Ir3Sn2S2 (R-3m)

This crystal was derived from Rh3Sn2S2 (R-3m) by replacing Rh by Ir.

Method
We optimised the atoms and lattice with plane-wave PBEsol in our DFT code, keeping the symmetry. For comparison we relaxed it with the machine-learned potential SevenNet-l3i5 and PBE (VASP).

Computing times, on virtual CPUs of a shared Intel Xeon (Granite Rapids) server
Method | k-points | One run
PBEsol (our DFT code) | 8×8×8 | 59 s on 1 CPU
PBE (VASP) | 8×8×8 | not given
r2SCAN (our DFT code) | 8×8×8 | 1.8 min on 1 CPU
SevenNet-l3i5 | n/a | under 1 s on 1 CPU
One run is the wall time to compute the 7-atom cell from scratch, at fixed geometry with those k-points, plus any analysis of its bands, orbitals and charges, which differs between methods.

A machine-learned potential finds that this structure, once disturbed, distorts and gains at least 9 meV per atom. The density of states is a broadened average over interpolated bands, and can be 20% or more from the value at the Fermi level itself. The formation energy's elemental references include the S8 molecule.

Structure
{"space_group": "R-3m (No. 166, hexagonal axes)", "abc_angstrom": [5.685, 5.685, 13.338], "angles": [90, 90, 120], "sites": [["S", "6c", 0, 0, 0.2886], ["Ir", "9d", 0, 0.5, 0.5], ["Sn", "3a", 0, 0, 0], ["Sn", "3b", 0, 0, 0.5]]}

Stability
At 0 K, PBEsol finds it unstable, with imaginary vibration at the zone centre (down to 35i cm⁻¹).

Properties
Property | PBEsol | SevenNet-l3i5 | PBE
Formation energy (eV/atom) | −0.311 | −0.197 | −0.263
Volume per atom (Å³) | 17.78 | 18.53 | 18.54
Bulk modulus (GPa) | 135 | 108 | n/a
Density of states at E_F (states/eV per atom) | 0.35 | n/a | 0.38
Shear modulus (GPa) | 66 | 35 | n/a
Debye temperature from elasticity (K) | 302 | 223 | n/a
Highest phonon at Γ (cm⁻¹) | 440 | 349 | n/a

It has no band gap in PBEsol.